CaMg4Sc (F-43m)

This crystal was built from CaMg4Y (F-43m; itself made from CaMg2 by substitution) by replacing Y by Sc.

Structure relaxed by PBEsol in the program VASP. Relaxed separately: the machine-learned potential MACE-MPA-0 and r2SCAN (our DFT code).

Computing times, on virtual CPUs of a shared Intel Xeon (Granite Rapids) server
Method | k-points | One run
PBEsol (VASP) | 8×8×8 | not given
r2SCAN (our DFT code) | 8×8×8 | 19 s on 1 CPU
MACE-MPA-0 | n/a | under 1 s on 1 CPU
One run is the wall time to compute the 6-atom cell from scratch, at fixed geometry with those k-points, plus any analysis of its bands, orbitals and charges, which differs between methods.

The density of states is a broadened average over interpolated bands, and can be 20% or more from the value at the Fermi level itself.

The crystal is cubic (F-43m). Its primitive cell in extended XYZ format, in Å:
6
Lattice="0 4.2208 4.2208 4.2208 0 4.2208 4.2208 4.2208 0" pbc="T T T"
Mg 5.269 5.269 7.393
Mg 7.393 5.269 5.269
Mg 5.269 7.393 5.269
Mg 7.393 7.393 7.393
Ca 4.221 4.221 4.221
Sc 2.11 2.11 2.11

Property | Method and value
Formation energy (eV/atom) | PBEsol gives −0.016, MACE-MPA-0 gives −0.014, r2SCAN gives −0.034
Volume per atom (Å³) | PBEsol gives 25.06, MACE-MPA-0 gives 25.96, r2SCAN gives 25.58
Bulk modulus (GPa) | MACE-MPA-0 gives 36
Density of states at E_F (states/eV per atom) | PBEsol gives 0.83, r2SCAN gives 0.72

It has no band gap in PBEsol, and the states at the Fermi level are mainly Sc d.

At 0 K, MACE-MPA-0 finds no imaginary vibration in a supercell of 48 atoms.